BaSrS4 (P4/mmm)

This crystal was modelled from BaO2 (I4/mmm) by making a 1 + 1 superlattice of Ba and Sr (100) planes, then replacing O by S.

Method
Structure relaxed by PBE in the program Quantum ESPRESSO. Also run on that structure: the hybrid HSE06@PBE (GPAW).

Computing times, on virtual CPUs of a shared Intel Xeon (Granite Rapids) server
Method | k-points | One run
PBE (Quantum ESPRESSO) | 6×6×3 | not given
r2SCAN+D3(BJ) (GPAW) | 6×6×3 | 9.6 min on 2 CPUs
HSE06@PBE (GPAW) | 3×3×2 | 76 s on 2 CPUs
One run is the wall time to compute the 6-atom cell from scratch, at fixed geometry with those k-points, plus any analysis of its bands, orbitals and charges, which differs between methods.

The cell's proportions changed by 33% as it relaxed. A machine-learned potential finds that this structure, once disturbed, distorts and gains at least 90 meV per atom. The formation energy's elemental references include the S8 molecule.

Properties
Property | Method and value
Band gap (eV) | PBE gives 1.65, HSE06@PBE gives 2.59
Formation energy (eV/atom) | PBE gives −1.324
Volume per atom (Å³) | PBE gives 30.31
Harmonic-mean electron mass (m_e) | PBE gives 0.539

In PBE the gap is indirect; the valence edge is mainly S p; the conduction edge is mainly Ba d. Rev-vdW-DF2 in the program VASP disagrees on the harmonic-mean electron mass, giving 1.011 m_e. Local-orbital revPBE in the program SIESTA disagrees on the volume per atom, giving 35.24 Å³. PBEsol+D4 in our DFT code has no result, as its dispersion term jumps near this geometry. r2SCAN+D4 in our DFT code has no result, as its dispersion term jumps near this geometry.

Stability
At 0 K, PBE finds it unstable, with imaginary vibration at the zone centre (down to 49i cm⁻¹), though local-orbital revPBE in the program SIESTA finds no imaginary vibration at the zone centre.

Structure
data_BaSrS4
_symmetry_space_group_name_H-M 'P4/mmm'
_symmetry_Int_Tables_number 123
_cell_length_a 4.201
_cell_length_b 4.201
_cell_length_c 10.308
_cell_angle_alpha 90
_cell_angle_beta 90
_cell_angle_gamma 90
loop_
_atom_site_label
_atom_site_fract_x
_atom_site_fract_y
_atom_site_fract_z
S1 0 0 0.396
S2 0.5 0.5 0.1043
Sr1 0 0 0
Ba1 0.5 0.5 0.5